Relaxed structures: LaAlO3

Biaxial strain was applied to LaAlO3 in the (0001) plane. Positive strain is tensile. The atoms and the rest of the lattice relaxed, so that the only stress is the imposed one.

LaAlO3 (R-3c), +1% biaxial strain in the (0001) plane, relaxed in LDA (VASP):
{"group": "R-3c", "cell": {"a": 5.362, "c": 12.888}, "sites": [["Al", "6b", 0, 0, 0], ["La", "6a", 0, 0, 0.25], ["O", "18e", 0, 0.4633, 0.75]]}

LaAlO3 (R-3c), +1% biaxial strain in the (0001) plane, relaxed in r2SCAN (VASP):
{"group": "R-3c", "cell": {"a": 5.418, "c": 13.041}, "sites": [["Al", "6b", 0, 0, 0], ["La", "6a", 0, 0, 0.25], ["O", "18e", 0, 0.4656, 0.75]]}

LaAlO3 (R-3c), +2% biaxial strain in the (0001) plane, relaxed in LDA (VASP):
{"group": "R-3c", "cell": {"a": 5.415, "c": 12.827}, "sites": [["Al", "6b", 0, 0, 0], ["La", "6a", 0, 0, 0.25], ["O", "18e", 0, 0.4593, 0.75]]}

LaAlO3 (R-3c), +2% biaxial strain in the (0001) plane, relaxed in r2SCAN (VASP):
{"group": "R-3c", "cell": {"a": 5.471, "c": 12.988}, "sites": [["Al", "6b", 0, 0, 0], ["La", "6a", 0, 0, 0.25], ["O", "18e", 0, 0.4617, 0.75]]}

LaAlO3 (R-3c), +3% biaxial strain in the (0001) plane, relaxed in LDA (VASP):
{"group": "R-3c", "cell": {"a": 5.468, "c": 12.77}, "sites": [["Al", "6b", 0, 0, 0], ["La", "6a", 0, 0, 0.25], ["O", "18e", 0, 0.4559, 0.75]]}

LaAlO3 (R-3c), +3% biaxial strain in the (0001) plane, relaxed in r2SCAN (VASP):
{"group": "R-3c", "cell": {"a": 5.525, "c": 12.934}, "sites": [["Al", "6b", 0, 0, 0], ["La", "6a", 0, 0, 0.25], ["O", "18e", 0, 0.4584, 0.75]]}

LaAlO3 (R-3c), +3% biaxial strain in the (0001) plane, other dimensions held, relaxed in LDA (VASP):
{"group": "R-3c", "cell": {"a": 5.468, "c": 12.949}, "sites": [["Al", "6b", 0, 0, 0], ["La", "6a", 0, 0, 0.25], ["O", "18e", 0, 0.4557, 0.75]]}

LaAlO3 (R-3c), +3% biaxial strain in the (0001) plane, other dimensions held, relaxed in r2SCAN (VASP):
{"group": "R-3c", "cell": {"a": 5.525, "c": 13.096}, "sites": [["Al", "6b", 0, 0, 0], ["La", "6a", 0, 0, 0.25], ["O", "18e", 0, 0.458, 0.75]]}
